Relaxed structures: Sn2Ge3Si7

In Sn2Ge3Si7, every Sn atom was replaced by C or Pb. Each began in the structure of Sn2Ge3Si7, and the atoms and the lattice relaxed within its symmetry.

Sn2Ge3Si7 (Cm), relaxed in LDA (CP2K):
{"group": "Cm", "cell": {"a": 20.689, "b": 3.905, "c": 6.515, "beta": 90.11}, "sites": [["Ge", "2a", 0.0521, 0.5, 0.4348], ["Ge", "2a", 0.2178, 0, 0.0416], ["Ge", "2a", 0.2823, 0.5, 0.9599], ["Si", "2a", 0.0537, 0.5, 0.0608], ["Si", "2a", 0.1007, 0, 0.5734], ["Si", "2a", 0.106, 0, 0.9342], ["Si", "2a", 0.3943, 0.5, 0.0661], ["Si", "2a", 0.4005, 0.5, 0.4286], ["Si", "2a", 0.4456, 0, 0.9337], ["Si", "2a", 0.4463, 0, 0.5655], ["Sn", "2a", 0.2125, 0, 0.431], ["Sn", "2a", 0.2883, 0.5, 0.5704]]}

C2Ge3Si7 (Cm), unstable to distortion according to a learned potential, relaxed in PBEsol (VASP):
{"group": "Cm", "cell": {"a": 18.733, "b": 3.704, "c": 6.031, "beta": 90.04}, "sites": [["C", "2a", 0.2328, 0, 0.4549], ["C", "2a", 0.2677, 0.5, 0.5462], ["Ge", "2a", 0.0619, 0.5, 0.442], ["Ge", "2a", 0.2288, 0, 0.1164], ["Ge", "2a", 0.2718, 0.5, 0.8854], ["Si", "2a", 0.0577, 0.5, 0.0527], ["Si", "2a", 0.1179, 0, 0.9333], ["Si", "2a", 0.1354, 0, 0.5511], ["Si", "2a", 0.3656, 0.5, 0.4516], ["Si", "2a", 0.3831, 0.5, 0.068], ["Si", "2a", 0.4356, 0, 0.5579], ["Si", "2a", 0.4416, 0, 0.9404]]}

C2Ge3Si7 (Cm), unstable to distortion according to a learned potential, relaxed in LDA (CP2K):
{"group": "Cm", "cell": {"a": 18.636, "b": 3.661, "c": 5.965, "beta": 90.02}, "sites": [["C", "2a", 0.2316, 0, 0.452], ["C", "2a", 0.2688, 0.5, 0.549], ["Ge", "2a", 0.062, 0.5, 0.441], ["Ge", "2a", 0.228, 0, 0.1123], ["Ge", "2a", 0.2726, 0.5, 0.8895], ["Si", "2a", 0.0575, 0.5, 0.0524], ["Si", "2a", 0.1175, 0, 0.9338], ["Si", "2a", 0.1349, 0, 0.5512], ["Si", "2a", 0.3659, 0.5, 0.4513], ["Si", "2a", 0.3834, 0.5, 0.0673], ["Si", "2a", 0.4358, 0, 0.5588], ["Si", "2a", 0.442, 0, 0.9414]]}

Pb2Ge3Si7 (Cm), relaxed in PBEsol (VASP):
{"group": "Cm", "cell": {"a": 21.685, "b": 3.862, "c": 6.61, "beta": 90.24}, "sites": [["Ge", "2a", 0.0499, 0.5, 0.4318], ["Ge", "2a", 0.2153, 0, 0.0184], ["Ge", "2a", 0.2847, 0.5, 0.9833], ["Pb", "2a", 0.2049, 0, 0.4215], ["Pb", "2a", 0.2961, 0.5, 0.5803], ["Si", "2a", 0.0517, 0.5, 0.0612], ["Si", "2a", 0.0952, 0, 0.5803], ["Si", "2a", 0.1037, 0, 0.9365], ["Si", "2a", 0.3964, 0.5, 0.0641], ["Si", "2a", 0.4063, 0.5, 0.4217], ["Si", "2a", 0.4475, 0, 0.9327], ["Si", "2a", 0.4482, 0, 0.5682]]}

Pb2Ge3Si7 (Cm), relaxed in LDA (CP2K):
{"group": "Cm", "cell": {"a": 21.121, "b": 3.865, "c": 6.548, "beta": 90.16}, "sites": [["Ge", "2a", 0.0509, 0.5, 0.4334], ["Ge", "2a", 0.2165, 0, 0.0311], ["Ge", "2a", 0.2836, 0.5, 0.9704], ["Pb", "2a", 0.2082, 0, 0.4258], ["Pb", "2a", 0.2925, 0.5, 0.5755], ["Si", "2a", 0.0528, 0.5, 0.0613], ["Si", "2a", 0.0974, 0, 0.5774], ["Si", "2a", 0.105, 0, 0.935], ["Si", "2a", 0.3952, 0.5, 0.0654], ["Si", "2a", 0.4038, 0.5, 0.4246], ["Si", "2a", 0.4466, 0, 0.9331], ["Si", "2a", 0.4474, 0, 0.567]]}
